Crystal record: Y2PtO2 (I4/mmm)

Y2PtO2 was derived from La2PtO2 (I4/mmm) by replacing La by Y.

We optimised the atoms and lattice with plane-wave r2SCAN in VASP, keeping the symmetry. We then ran TASK (VASP) on the result. For comparison we relaxed it with PBEsol (VASP) and the machine-learned potential SevenNet-l3i5.

Computing times, on virtual CPUs of a shared Intel Xeon server
Method | k-points | One run
r2SCAN (VASP) | 9×9×9 | not given
r2SCAN (GPAW) | 9×9×9 | 7.6 min on 8 CPUs
PBEsol (VASP) | 9×9×9 | not given
MS2 (VASP) | 9×9×9 | not given
TASK (VASP) | 9×9×9 | not given
HSE06 (VASP) | 8×8×8 | not given
SevenNet-l3i5 | n/a | under 1 s on 1 CPU
One run is the wall time to compute the 5-atom cell from scratch, at fixed geometry with those k-points, plus any analysis of its bands, orbitals and charges, which differs between methods. HSE06 (VASP) takes its exact exchange from every second k-point along each axis.

A machine-learned potential finds that this structure, once disturbed, distorts and gains at least 9 meV per atom. Spin-orbit coupling is left out of the properties listed below, though the crystal holds Pt. TASK is a meta-GGA for band gaps, whose exchange depends strongly on the kinetic energy density, with LDA correlation. The density of states is a broadened average over interpolated bands, and can be 20% or more from the value at the Fermi level itself.

{"space_group": "I4/mmm (No. 139)", "abc_angstrom": [3.762, 3.762, 12.159], "angles": [90, 90, 90], "sites": [["O", "4d", 0, 0.5, 0.25], ["Y", "4e", 0, 0, 0.3445], ["Pt", "2a", 0, 0, 0]]}

Property | r2SCAN | PBEsol | SevenNet-l3i5 | TASK
Band gap (eV) | 0.00 | 0.00 | n/a | 0.37
Formation energy (eV/atom) | −2.851 | −2.626 | −2.478 | n/a
Volume per atom (Å³) | 17.21 | 16.73 | 18.06 | n/a
Bulk modulus (GPa) | n/a | n/a | 74 | n/a
Density of states at E_F (states/eV per atom) | 0.00 | 0.01 | n/a | n/a
Highest phonon at Γ (cm⁻¹) | n/a | 571 | 534 | n/a

It has no band gap in r2SCAN. It has none in HSE06 either. With 12×12×12 k-points in place of 9×9×9, r2SCAN gives a density of states at E_F of 0.04 states/eV per atom.

At 0 K, PBEsol finds no imaginary vibration at the zone centre, though SevenNet-l3i5 finds it unstable, with imaginary vibration in a supercell of 40 atoms (down to 54i cm⁻¹).